Relaxed structures: InSb

Biaxial strain was applied to InSb in the (0001) plane. Positive strain is tensile. The atoms and the rest of the lattice relaxed, so that the only stress is the imposed one.

InSb (P63mc), -1.5% biaxial strain in the (0001) plane, relaxed in r2SCAN (VASP):
{"group": "P6_3mc", "cell": {"a": 4.555, "c": 7.666}, "sites": [["In", "2b", "1/3", "2/3", 0.0017], ["Sb", "2b", "1/3", "2/3", 0.372]]}

InSb (P63mc), -1.5% biaxial strain in the (0001) plane, relaxed in HSE06 (VASP):
{"group": "P6_3mc", "cell": {"a": 4.548, "c": 7.649}, "sites": [["In", "2b", "1/3", "2/3", 0.0015], ["Sb", "2b", "1/3", "2/3", 0.3722]]}

InSb (P63mc), -3% biaxial strain in the (0001) plane, relaxed in r2SCAN (VASP):
{"group": "P6_3mc", "cell": {"a": 4.486, "c": 7.726}, "sites": [["In", "2b", "1/3", "2/3", 0.0037], ["Sb", "2b", "1/3", "2/3", 0.37]]}

InSb (P63mc), -3% biaxial strain in the (0001) plane, relaxed in PBEsol (VASP):
{"group": "P6_3mc", "cell": {"a": 4.462, "c": 7.699}, "sites": [["In", "2b", "1/3", "2/3", 0.004], ["Sb", "2b", "1/3", "2/3", 0.3697]]}

InSb (P63mc), -3% biaxial strain in the (0001) plane, relaxed in HSE06 (VASP):
{"group": "P6_3mc", "cell": {"a": 4.478, "c": 7.712}, "sites": [["In", "2b", "1/3", "2/3", 0.0036], ["Sb", "2b", "1/3", "2/3", 0.3701]]}

InSb (P63mc), -4.5% biaxial strain in the (0001) plane, relaxed in r2SCAN (VASP):
{"group": "P6_3mc", "cell": {"a": 4.416, "c": 7.802}, "sites": [["In", "2b", "1/3", "2/3", 0.0059], ["Sb", "2b", "1/3", "2/3", 0.3678]]}

InSb (P63mc), -4.5% biaxial strain in the (0001) plane, relaxed in PBEsol (VASP):
{"group": "P6_3mc", "cell": {"a": 4.393, "c": 7.772}, "sites": [["In", "2b", "1/3", "2/3", 0.0063], ["Sb", "2b", "1/3", "2/3", 0.3674]]}

InSb (P63mc), -4.5% biaxial strain in the (0001) plane, relaxed in HSE06 (VASP):
{"group": "P6_3mc", "cell": {"a": 4.409, "c": 7.777}, "sites": [["In", "2b", "1/3", "2/3", 0.0057], ["Sb", "2b", "1/3", "2/3", 0.368]]}

InSb (P63mc), -4.5% biaxial strain in the (0001) plane, other dimensions held, relaxed in r2SCAN (VASP):
{"group": "P6_3mc", "cell": {"a": 4.416, "c": 7.611}, "sites": [["In", "2b", "1/3", "2/3", 0.0042], ["Sb", "2b", "1/3", "2/3", 0.3695]]}

InSb (P63mc), -4.5% biaxial strain in the (0001) plane, other dimensions held, relaxed in PBEsol (VASP):
{"group": "P6_3mc", "cell": {"a": 4.393, "c": 7.568}, "sites": [["In", "2b", "1/3", "2/3", 0.0044], ["Sb", "2b", "1/3", "2/3", 0.3693]]}

InSb (P63mc), -4.5% biaxial strain in the (0001) plane, other dimensions held, relaxed in HSE06 (VASP):
{"group": "P6_3mc", "cell": {"a": 4.409, "c": 7.589}, "sites": [["In", "2b", "1/3", "2/3", 0.004], ["Sb", "2b", "1/3", "2/3", 0.3697]]}
